Relaxed structures: Si

A uniaxial stress strained pure Si along [100]. Positive strain is tensile. The atoms and the rest of the lattice relaxed, so that the only stress is the imposed one.

Si (C2/m), -1% uniaxial strain along [100], relaxed in r2SCAN (VASP):
{"group": "C2/m", "cell": {"a": 13.693, "b": 3.851, "c": 6.349, "beta": 96.64}, "sites": [["Si", "4i", 0.055, 0, 0.3727], ["Si", "4i", 0.0584, 0.5, 0.1539], ["Si", "4i", 0.2126, 0, 0.5571], ["Si", "4i", 0.2277, 0.5, 0.0862]]}

Si (C2/m), -1% uniaxial strain along [100], relaxed in PBEsol (VASP):
{"group": "C2/m", "cell": {"a": 13.666, "b": 3.849, "c": 6.344, "beta": 96.6}, "sites": [["Si", "4i", 0.0546, 0, 0.3717], ["Si", "4i", 0.0585, 0.5, 0.1538], ["Si", "4i", 0.2123, 0, 0.5566], ["Si", "4i", 0.2277, 0.5, 0.0865]]}

Si (C2/m), +1% uniaxial strain along [100], relaxed in r2SCAN (VASP):
{"group": "C2/m", "cell": {"a": 13.969, "b": 3.841, "c": 6.316, "beta": 96.93}, "sites": [["Si", "4i", 0.0562, 0, 0.3756], ["Si", "4i", 0.0595, 0.5, 0.1531], ["Si", "4i", 0.2131, 0, 0.5576], ["Si", "4i", 0.2266, 0.5, 0.0849]]}

Si (C2/m), +1% uniaxial strain along [100], relaxed in PBEsol (VASP):
{"group": "C2/m", "cell": {"a": 13.942, "b": 3.838, "c": 6.31, "beta": 96.9}, "sites": [["Si", "4i", 0.0559, 0, 0.3748], ["Si", "4i", 0.0596, 0.5, 0.1529], ["Si", "4i", 0.2128, 0, 0.5572], ["Si", "4i", 0.2265, 0.5, 0.085]]}

Si (C2/m), +2% uniaxial strain along [100], relaxed in r2SCAN (VASP):
{"group": "C2/m", "cell": {"a": 14.108, "b": 3.836, "c": 6.301, "beta": 97.08}, "sites": [["Si", "4i", 0.0568, 0, 0.3769], ["Si", "4i", 0.06, 0.5, 0.1527], ["Si", "4i", 0.2133, 0, 0.5578], ["Si", "4i", 0.2261, 0.5, 0.0842]]}

Si (C2/m), +2% uniaxial strain along [100], relaxed in PBEsol (VASP):
{"group": "C2/m", "cell": {"a": 14.08, "b": 3.832, "c": 6.293, "beta": 97.05}, "sites": [["Si", "4i", 0.0566, 0, 0.3762], ["Si", "4i", 0.0601, 0.5, 0.1525], ["Si", "4i", 0.213, 0, 0.5574], ["Si", "4i", 0.2259, 0.5, 0.0843]]}

Si (C2/m), +2% uniaxial strain along [100], other dimensions held, relaxed in r2SCAN (VASP):
{"group": "C2/m", "cell": {"a": 14.108, "b": 3.846, "c": 6.334, "beta": 96.92}, "sites": [["Si", "4i", 0.0568, 0, 0.3768], ["Si", "4i", 0.0599, 0.5, 0.153], ["Si", "4i", 0.2133, 0, 0.5578], ["Si", "4i", 0.2264, 0.5, 0.0848]]}

Si (C2/m), +2% uniaxial strain along [100], other dimensions held, relaxed in PBEsol (VASP):
{"group": "C2/m", "cell": {"a": 14.08, "b": 3.843, "c": 6.329, "beta": 96.88}, "sites": [["Si", "4i", 0.0566, 0, 0.376], ["Si", "4i", 0.06, 0.5, 0.1528], ["Si", "4i", 0.213, 0, 0.5575], ["Si", "4i", 0.2263, 0.5, 0.085]]}
